Crystal record: Zn4Sn3SiP8 (C2)

This crystal was built from ZnSnP2 (I-42d) by replacing 25% of the Sn by Si in an ordered pattern.

Method
HSE06: hybrid DFT (VASP), gave the structure
r2SCAN: meta-GGA DFT (VASP), relaxed for itself
PET-OMAD-S: machine-learned potential, relaxed for itself

Computing times, on virtual CPUs of a shared Intel Xeon server
Method | k-points | One run
HSE06 (VASP) | 3×3×2 | 16 min on 16 CPUs
r2SCAN (VASP) | 4×4×3 | 3.6 min on 8 CPUs
LMBJ (VASP) | 4×4×3 | 6.4 min on 2 CPUs
M06-SX (VASP) | 2×2×2 | 4.3 min on 8 CPUs
PET-OMAD-S | n/a | under 1 s on 1 CPU
One run is the wall time to compute the 16-atom cell from scratch, at fixed geometry with those k-points, plus any analysis of its bands, orbitals and charges, which differs between methods. Semilocal runs correct the energies, forces and stresses of HSE06 (VASP) for a coarse k-mesh, and a single run's time leaves them out.

The formation energy's elemental references include orthorhombic P. The HSE06 k-mesh is coarse, which can put its gap about 0.05 eV off.

Structure
data_Zn4Sn3SiP8
_symmetry_space_group_name_H-M 'C2'
_symmetry_Int_Tables_number 5
_cell_length_a 7.915
_cell_length_b 11.123
_cell_length_c 7.919
_cell_angle_alpha 90
_cell_angle_beta 90
_cell_angle_gamma 90
loop_
_atom_site_label
_atom_site_fract_x
_atom_site_fract_y
_atom_site_fract_z
P1 0.2393 0.3868 0.4906
P2 0.2426 0.3712 0.0089
P3 0.0111 0.1242 0.2598
P4 0.4924 0.1177 0.2624
Zn1 0 0.9991 0.5
Zn2 0 0.4999 0
Zn3 0.2514 0.2502 0.2565
Si1 0 0.5015 0.5
Sn1 0 0.9992 0
Sn2 0.2479 0.2501 0.7427

Properties
Property | HSE06 | r2SCAN | PET-OMAD-S
Band gap (eV) | 1.98 | 1.46 | n/a
Formation energy (eV/atom) | −0.269 | −0.287 | −0.206
Volume per atom (Å³) | 21.79 | 21.62 | 21.36
Bulk modulus (GPa) | n/a | n/a | 74

In HSE06 the gap is indirect; the valence edge is mainly P p.

Stability
At 0 K, PET-OMAD-S finds no imaginary vibration in a supercell of 64 atoms. Its HSE06 energy of mixing from ZnSnP2 and ZnSiP2 in the I-42d structure is +14 meV/atom.